Computed properties of Ag2Cu7Sn2In (P3m1)

This crystal was modelled from Ag2Cu7Sn2Sb (P3m1; itself made from Cu3Sn by substitution) by replacing Sb by In.

How was it computed?
Structure relaxed by PBE in the program VASP. Relaxed separately: the machine-learned potential SevenNet-l3i5.

Computing times, on virtual CPUs of a shared server
Method | k-points | One run
PBE (VASP) | 8×8×3 | 3.6 min on 2 CPUs
SevenNet-l3i5 | n/a | under 1 s on 1 CPU
One run is the wall time to compute the 12-atom cell from scratch, at fixed geometry with those k-points, plus any analysis of its bands, orbitals and charges, which differs between methods.

A machine-learned potential finds that this structure, once disturbed, distorts and gains at least 22 meV per atom. The density of states is a broadened average over interpolated bands, and can be 20% or more from the value at the Fermi level itself. The k-mesh alone can make changes of about 3% in the density of states, so its trend here is hardly resolved.

Where are the atoms?
The crystal is trigonal (P3m1). Its primitive cell in extended XYZ format, in Å:
12
Lattice="4.4481 0 0 -2.2241 3.8522 0 0 0 10.9531" pbc="T T T"
Cu 0 2.568 9.189
Cu 0 0 8.293
Cu 2.224 1.284 9.948
Cu 2.224 1.284 4.539
Cu 0 2.568 6.514
Cu 0 2.568 0.834
Cu 0 0 2.736
Ag 0 0 5.51
Ag 2.224 1.284 1.737
Sn 2.224 1.284 7.328
Sn 0 2.568 3.639
In 0 0 10.928

What does the calculation predict?
Property | Method and value
Formation energy (eV/atom) | PBE gives 0.055, SevenNet-l3i5 gives 0.048
Volume per atom (Å³) | PBE gives 15.64, SevenNet-l3i5 gives 15.58
Density of states within 0.4 eV of E_F (states/eV per atom) | PBE gives 0.25

It has no band gap in PBE.

What is known of its stability?
At 0 K, SevenNet-l3i5 finds a vibration that is very soft or unstable. In PBE it is unstable against its elements.